CdV2GeO6 (R3)

This crystal was modelled from CdTi2GeO6 (R3; itself made from CdTiO3 by substitution) by replacing Ti by V.

Method
VASP relaxed the cell in PBE, with PBE PAW potentials (O, V_sv, Ge_d, Cd), a 520 eV cutoff, Gaussian smearing of 0.1 eV. A copy was also relaxed with the machine-learned potential SevenNet-l3i5.

Computing times, on virtual CPUs of a shared server
Method | k-points | One run
PBE (VASP) | 8×8×8 | 6 min on 16 CPUs
SevenNet-l3i5 | n/a | 1.3 s on 1 CPU
One run is the wall time to compute the 10-atom cell from scratch, at fixed geometry with those k-points, plus any analysis of its bands, orbitals and charges, which differs between methods.

The density of states is a broadened average over interpolated bands, and can be 20% or more from the value at the Fermi level itself. PBE often misses the gap of magnetic compounds like this one. The spins were started parallel, and another order may lie lower.

Structure
Trigonal, R3 (No. 146, hexagonal axes), with a = 5.069 Å, c = 16.486 Å
O 9b (0.3349, 0.2997, 0.2281), 9b (0.3433, 0.0213, 0.0959)
V 3a (0, 0, 0.1582), 3a (0, 0, 0.8458)
Ge 3a (0, 0, 0.3807)
Cd 3a (0, 0, 0.6433)

Stability
At 0 K, SevenNet-l3i5 finds it unstable, with imaginary vibration at the zone centre (down to 55i cm⁻¹).

Properties
Property | PBE | SevenNet-l3i5
Formation energy (eV/atom) | −1.817 | n/a
Spin moment per atom (μB) | 0.20 | n/a
Volume per atom (Å³) | 12.23 | 12.26
Density of states at E_F (states/eV per atom) | 0.60 | n/a

It has no band gap in PBE, and the states at the Fermi level are mainly V d.